Relaxed structures: Ti2Rh

The amount of Ag in Ti2Rh was varied, by putting it in place of one Rh atom in cells of 24 and 12 atoms. In each cell the atoms and the lattice relaxed.

Ag substituting for Rh in Ti2Rh (I4/mcm), 12.5% Ag, relaxed in r2SCAN (VASP):
{"group": "I422", "cell": {"a": 8.606, "c": 10.734}, "sites": [["Ag", "2b", 0, 0, 0.5], ["Rh", "2a", 0, 0, 0], ["Rh", "4c", 0, 0.5, 0], ["Rh", "4d", 0, 0.5, 0.25], ["Rh", "4e", 0, 0, 0.2535], ["Ti", "16k", 0.0818, 0.2483, 0.8747], ["Ti", "16k", 0.0938, 0.2574, 0.3716]]}

Ag substituting for Rh in Ti2Rh (I4/mcm), 12.5% Ag, relaxed in PBEsol (GPAW):
{"group": "I422", "cell": {"a": 8.549, "c": 10.589}, "sites": [["Ag", "2b", 0, 0, 0.5], ["Rh", "2a", 0, 0, 0], ["Rh", "4c", 0, 0.5, 0], ["Rh", "4d", 0, 0.5, 0.25], ["Rh", "4e", 0, 0, 0.2529], ["Ti", "16k", 0.0869, 0.2488, 0.875], ["Ti", "16k", 0.0957, 0.2562, 0.3715]]}

Ag substituting for Rh in Ti2Rh (I4/mcm), 25% Ag, relaxed in r2SCAN (VASP):
{"group": "P422", "cell": {"a": 6.13, "c": 5.322}, "sites": [["Ag", "1b", 0, 0, 0.5], ["Rh", "1a", 0, 0, 0], ["Rh", "1c", 0.5, 0.5, 0], ["Rh", "1d", 0.5, 0.5, 0.5], ["Ti", "8p", 0.1647, 0.3472, 0.7574]]}

Ag substituting for Rh in Ti2Rh (I4/mcm), 25% Ag, relaxed in PBEsol (GPAW):
{"group": "P422", "cell": {"a": 6.089, "c": 5.262}, "sites": [["Ag", "1b", 0, 0, 0.5], ["Rh", "1a", 0, 0, 0], ["Rh", "1c", 0.5, 0.5, 0], ["Rh", "1d", 0.5, 0.5, 0.5], ["Ti", "8p", 0.1622, 0.3482, 0.7569]]}
